Relaxed structures: Ir2AlSi2

The amount of Cu in Ir2AlSi2 was varied, by putting it in place of one Ir atom in cells of 30, 15 and 10 atoms. In each cell the atoms and the lattice relaxed.

Cu substituting for Ir in Ir2AlSi2 (P-3m1), 8.33% Cu, relaxed in PBEsol (Quantum ESPRESSO):
{"group": "P31m", "cell": {"a": 7.205, "c": 9.798}, "sites": [["Al", "3c", 0, 0.3336, 0.5019], ["Al", "3c", 0, 0.3345, 0.9896], ["Cu", "1a", 0, 0, 0.0836], ["Ir", "1a", 0, 0, 0.5854], ["Ir", "2b", "1/3", "2/3", 0.0866], ["Ir", "2b", "1/3", "2/3", 0.5877], ["Ir", "3c", 0, 0.6671, 0.4126], ["Ir", "3c", 0, 0.6754, 0.9196], ["Si", "1a", 0, 0, 0.3224], ["Si", "1a", 0, 0, 0.8276], ["Si", "2b", "1/3", "2/3", 0.3298], ["Si", "2b", "1/3", "2/3", 0.8276], ["Si", "3c", 0, 0.6429, 0.1744], ["Si", "3c", 0, 0.6688, 0.6746]]}

Cu substituting for Ir in Ir2AlSi2 (P-3m1), 16.7% Cu, relaxed in PBEsol (Quantum ESPRESSO):
15
Lattice="2.1007 -3.6385 -4.829 -4.2014 0 -4.829 2.1007 3.6385 -4.829" pbc="T T T"
Al 0.003 0.01 -9.757
Cu 0 -2.426 -8.852
Ir -2.101 1.213 -8.825
Ir 2.101 1.213 -8.822
Si -2.277 -1.103 -7.957
Si 2.284 -1.115 -7.957
Si -0.007 2.218 -7.957
Si 0 -2.426 -6.542
Si 2.101 1.213 -6.467
Si -2.101 1.213 -6.441
Ir 2.158 -1.25 -5.602
Ir -2.097 -1.145 -5.602
Ir -0.061 2.395 -5.602
Al 0.007 -0.008 -4.928
Al -0.01 -0.003 -0.099

Cu substituting for Ir in Ir2AlSi2 (P-3m1), 25% Cu, relaxed in PBEsol (Quantum ESPRESSO):
10
Lattice="4.1548 0 0 -2.0774 3.5982 0 0 0 9.7501" pbc="T T T"
Cu 2.077 1.199 0.839
Si 0 2.399 1.686
Si 2.077 1.199 3.176
Ir 0 2.399 3.998
Al 0 0 4.925
Ir 2.077 1.199 5.719
Si 0 2.399 6.583
Si 2.077 1.199 8.082
Ir 0 2.399 9.009
Al 0 0 9.608
